Monoclinic ZrTi2SnS8 from first principles

The starting structure is that of SnS2 (P-3m1), with 1/2 of the Sn replaced by Ti and 1/4 of the Sn replaced by Zr in one ordered arrangement.

GPAW relaxed the cell in PBE+D3(BJ), with GPAW's PBE PAW data sets, plane waves to 550 eV, Gaussian smearing of 0.1 eV, D3(BJ) dispersion.

Computing times, on virtual CPUs of a shared server
Method | k-points | One run
PBE+D3(BJ) (GPAW) | 4×9×4 | 2.7 min on 8 CPUs
One run is the wall time to compute the 12-atom cell from scratch, at fixed geometry with those k-points, plus any analysis of its bands, orbitals and charges, which differs between methods.

The density of states is a broadened average over interpolated bands, and can be 20% or more from the value at the Fermi level itself. The formation energy's elemental references include the S8 molecule.

The crystal is monoclinic (Pm). Its primitive cell in fractional coordinates:
a, b, c = 8.433, 3.516, 8.233 Å; α, β, γ = 90°, 94.52°, 90°
S 0.7104 0 0.029
S 0.5352 0.5 0.7019
S 0.4418 0.5 0.2955
S 0.3104 0 0.951
S 0.2045 0 0.5447
S 0.0516 0.5 0.2228
S 0.9736 0.5 0.7817
S 0.7739 0 0.472
Ti 0.4757 0 0.4991
Ti 0.259 0.5 0.7487
Zr 0.0205 0 0.0021
Sn 0.7434 0.5 0.2515

Property | PBE+D3(BJ)
Formation energy (eV/atom) | −1.230
Volume per atom (Å³) | 20.28
Density of states within 0.4 eV of E_F (states/eV per atom) | 0.15

It has no band gap in PBE+D3(BJ), and the states at the Fermi level are mainly S p and Ti d.